Relaxed structures: InGa3Se3S

One point defect at a time was put into InGa3Se3S: Se-on-S antisite; S interstitial; H interstitial. The perfect cell has 32 atoms. Its lattice was held, and the atoms relaxed.

InGa3Se3S (P3m1), relaxed in PBE+D3(BJ) (GPAW):
{"group": "P3m1", "cell": {"a": 3.793, "c": 15.933}, "sites": [["Ga", "1a", 0, 0, 0.5892], ["Ga", "1b", "1/3", "2/3", 0.071], ["Ga", "1b", "1/3", "2/3", 0.9169], ["In", "1a", 0, 0, 0.4254], ["S", "1a", 0, 0, 0.8535], ["Se", "1a", 0, 0, 0.1446], ["Se", "1c", "2/3", "1/3", 0.3364], ["Se", "1c", "2/3", "1/3", 0.6632]]}

A neutral Se-on-S antisite in InGa3Se3S (P3m1), 32-atom cell, relaxed in PBE+D3(BJ) (GPAW):
{"group": "P3m1", "cell": {"a": 7.585, "c": 15.933}, "sites": [["Ga", "1a", 0, 0, 0.0819], ["Ga", "1a", 0, 0, 0.9278], ["Ga", "1b", "1/3", "2/3", 0.4114], ["Ga", "3d", 0.3341, 0.1671, 0.4117], ["Ga", "3d", 0.5008, 0.0017, 0.9277], ["Ga", "3d", 0.5027, 0.0054, 0.0816], ["In", "1b", "1/3", "2/3", 0.575], ["In", "3d", 0.3339, 0.1669, 0.5754], ["S", "3d", 0.3335, 0.1668, 0.1456], ["Se", "1b", "1/3", "2/3", 0.1537], ["Se", "1b", "1/3", "2/3", 0.8554], ["Se", "1c", "2/3", "1/3", 0.3371], ["Se", "1c", "2/3", "1/3", 0.6647], ["Se", "3d", 0.1663, 0.3326, 0.3378], ["Se", "3d", 0.1668, 0.3336, 0.664], ["Se", "3d", 0.3327, 0.1664, 0.8538]]}

A neutral S interstitial in InGa3Se3S (P3m1), 32-atom cell, relaxed in PBE+D3(BJ) (GPAW):
33
Lattice="7.5853 0 0 -3.7927 6.5691 0 0 0 15.933" pbc="T T T"
Ga -0.006 2.191 1.363
Ga 3.789 2.187 1.353
Ga -1.898 5.468 1.363
Ga 1.893 5.472 1.369
S 0 0 2.367
S 1.888 3.288 2.355
S 5.688 3.284 2.361
S -0.001 6.56 2.355
Se 2.059 1.189 5.072
Se 5.617 1.154 5.181
Se 3.808 4.288 5.181
Se 0.008 4.384 5.441
Ga 0.048 0.028 5.918
Ga 3.785 0.073 6.505
Ga 1.956 3.242 6.505
Ga 5.659 3.267 6.511
S 0.672 0.388 8.024
In 3.609 0.053 9.128
In 1.85 3.099 9.128
In 5.579 3.221 9.122
In 3.688 6.509 10.29
Se -0.05 4.35 10.412
Se 5.375 1.188 10.803
Se 3.717 4.061 10.803
Se 2.03 1.172 10.981
Se -1.896 3.285 13.672
Se 1.874 3.293 13.692
Se -0.004 6.546 13.692
Se 3.777 6.56 13.717
Ga 3.785 2.185 14.831
Ga -0.014 2.199 14.857
Ga -1.895 5.458 14.857
Ga 1.877 5.463 14.874

A neutral H interstitial in InGa3Se3S (P3m1), 32-atom cell, spin-polarized, relaxed in PBE+D3(BJ) (GPAW):
{"group": "P3m1", "cell": {"a": 7.585, "c": 15.933}, "sites": [["Ga", "1a", 0, 0, 0.3815], ["Ga", "1c", "2/3", "1/3", 0.0862], ["Ga", "1c", "2/3", "1/3", 0.9319], ["Ga", "3d", 0.1665, 0.3329, 0.9325], ["Ga", "3d", 0.1666, 0.3332, 0.0864], ["Ga", "3d", 0.5006, 0.0012, 0.4121], ["H", "1a", 0, 0, 0.4888], ["In", "1a", 0, 0, 0.6083], ["In", "3d", 0.5021, 0.0042, 0.5765], ["S", "1a", 0, 0, 0.1503], ["S", "3d", 0.0007, 0.5003, 0.1492], ["Se", "1a", 0, 0, 0.8586], ["Se", "1b", "1/3", "2/3", 0.3396], ["Se", "1b", "1/3", "2/3", 0.6628], ["Se", "3d", 0.0011, 0.5006, 0.859], ["Se", "3d", 0.353, 0.1765, 0.3313], ["Se", "3d", 0.3551, 0.1775, 0.6751]]}
